Relaxed structures: ScPt

Films of ScPt with (110) faces were cut to different thicknesses. Each has the bulk's composition, and bare surfaces. The in-plane lattice was held at the bulk's, and all atoms relaxed.

ScPt (Pm-3m), relaxed in r2SCAN:
{"group": "Pm-3m", "cell": {"a": 3.286}, "sites": [["Pt", "1b", 0.5, 0.5, 0.5], ["Sc", "1a", 0, 0, 0]]}

The (110) surface of ScPt (Pm-3m), 6.9 Å film, relaxed in r2SCAN:
6
Lattice="3.2856 0 0 0 4.6466 0 0 0 17.6121" pbc="T T F"
Sc 0 2.323 6.475
Pt 1.643 0 6.685
Sc 0 0 8.806
Pt 1.643 2.323 8.806
Pt 1.643 0 10.927
Sc 0 2.323 11.137

The (110) surface of ScPt (Pm-3m), 6.9 Å film, relaxed in PBEsol:
6
Lattice="3.2612 0 0 0 4.612 0 0 0 17.6121" pbc="T T F"
Sc 0 2.306 6.486
Pt 1.631 0 6.7
Sc 0 0 8.806
Pt 1.631 2.306 8.806
Pt 1.631 0 10.912
Sc 0 2.306 11.126

The (110) surface of ScPt (Pm-3m), 9.2 Å film, relaxed in r2SCAN:
8
Lattice="3.2856 0 0 0 4.6466 0 0 0 19.9182" pbc="T T F"
Sc 0 2.323 6.461
Pt 1.643 0 6.716
Sc 0 0 8.823
Pt 1.643 2.323 8.76
Sc 0 2.323 11.096
Pt 1.643 0 11.158
Pt 1.643 2.323 13.202
Sc 0 0 13.457

The (110) surface of ScPt (Pm-3m), 9.2 Å film, relaxed in PBEsol:
8
Lattice="3.2612 0 0 0 4.612 0 0 0 19.9182" pbc="T T F"
Sc 0 2.306 6.476
Pt 1.631 0 6.741
Sc 0 0 8.836
Pt 1.631 2.306 8.764
Sc 0 2.306 11.083
Pt 1.631 0 11.154
Pt 1.631 2.306 13.177
Sc 0 0 13.442

The (110) surface of ScPt (Pm-3m), 11.5 Å film, relaxed in r2SCAN:
10
Lattice="3.2856 0 0 0 4.6466 0 0 0 22.2243" pbc="T T F"
Sc 0 2.323 6.46
Pt 1.643 0 6.701
Sc 0 0 8.808
Pt 1.643 2.323 8.777
Pt 1.643 0 11.112
Sc 0 2.323 11.112
Sc 0 0 13.416
Pt 1.643 2.323 13.448
Pt 1.643 0 15.523
Sc 0 2.323 15.764

The (110) surface of ScPt (Pm-3m), 11.5 Å film, relaxed in PBEsol:
10
Lattice="3.2612 0 0 0 4.612 0 0 0 22.2243" pbc="T T F"
Sc 0 2.306 6.482
Pt 1.631 0 6.733
Sc 0 0 8.827
Pt 1.631 2.306 8.785
Pt 1.631 0 11.112
Sc 0 2.306 11.112
Sc 0 0 13.397
Pt 1.631 2.306 13.439
Pt 1.631 0 15.491
Sc 0 2.306 15.742

The (110) surface of ScPt (Pm-3m), 13.8 Å film, relaxed in r2SCAN:
12
Lattice="3.2856 0 0 0 4.6466 0 0 0 24.5303" pbc="T T F"
Sc 0 2.323 6.432
Pt 1.643 0 6.688
Pt 1.643 2.323 8.733
Sc 0 0 8.802
Pt 1.643 0 11.147
Sc 0 2.323 11.089
Sc 0 0 13.442
Pt 1.643 2.323 13.384
Sc 0 2.323 15.728
Pt 1.643 0 15.798
Pt 1.643 2.323 17.843
Sc 0 0 18.098

The (110) surface of ScPt (Pm-3m), 13.8 Å film, relaxed in PBEsol:
12
Lattice="3.2612 0 0 0 4.612 0 0 0 24.5303" pbc="T T F"
Sc 0 2.306 6.46
Pt 1.631 0 6.727
Pt 1.631 2.306 8.744
Sc 0 0 8.831
Sc 0 2.306 11.09
Pt 1.631 0 11.167
Sc 0 0 13.441
Pt 1.631 2.306 13.363
Sc 0 2.306 15.7
Pt 1.631 0 15.786
Pt 1.631 2.306 17.803
Sc 0 0 18.07
